Relaxed structures: GeTiO4

In GeTiO4, every Ti atom was replaced by Sn or Hf. Each began in the structure of GeTiO4, and the atoms and the lattice relaxed within its symmetry.

GeHfO4 (Cmmm), held on the lattice of GeTiO4, relaxed in PBE (VASP):
{"group": "Cmmm", "cell": {"a": 6.478, "b": 6.505, "c": 2.92}, "sites": [["Ge", "2a", 0, 0, 0], ["Hf", "2c", 0, 0.5, 0.5], ["O", "4g", 0.2128, 0.5, 0], ["O", "4j", 0, 0.1861, 0.5]]}
